Relaxed structures: Ge5Si7

In Ge5Si7, every Ge atom was replaced by C or Sn. Each began in the structure of Ge5Si7, and the atoms and the lattice relaxed within its symmetry.

Sn5Si7 (Cm), relaxed in PBEsol (GPAW):
{"group": "Cm", "cell": {"a": 13.696, "b": 4.172, "c": 11.839, "beta": 115.28}, "sites": [["Si", "2a", 0.0048, 0, 0.7596], ["Si", "2a", 0.008, 0.5, 0.3859], ["Si", "2a", 0.1495, 0.5, 0.0562], ["Si", "2a", 0.1641, 0, 0.7223], ["Si", "2a", 0.3329, 0, 0.8976], ["Si", "2a", 0.3485, 0.5, 0.5657], ["Si", "2a", 0.493, 0, 0.863], ["Sn", "2a", 0.1673, 0, 0.193], ["Sn", "2a", 0.1726, 0.5, 0.5985], ["Sn", "2a", 0.3224, 0.5, 0.0197], ["Sn", "2a", 0.3427, 0, 0.4333], ["Sn", "2a", 0.4943, 0.5, 0.2552]]}

Sn5Si7 (Cm), held on the lattice of Ge5Si7, relaxed in PBEsol (GPAW):
{"group": "Cm", "cell": {"a": 12.972, "b": 3.923, "c": 11.058, "beta": 115.25}, "sites": [["Si", "2a", 0.0001, 0.5, 0.1211], ["Si", "2a", 0.0006, 0.5, 0.6341], ["Si", "2a", 0.1406, 0, 0.4106], ["Si", "2a", 0.1749, 0.5, 0.124], ["Si", "2a", 0.3451, 0, 0.9241], ["Si", "2a", 0.3479, 0.5, 0.2971], ["Si", "2a", 0.4815, 0.5, 0.2171], ["Sn", "2a", 0.0187, 0, 0.7702], ["Sn", "2a", 0.1427, 0.5, 0.5439], ["Sn", "2a", 0.1951, 0, 0.0043], ["Sn", "2a", 0.3191, 0.5, 0.782], ["Sn", "2a", 0.3336, 0, 0.4214]]}
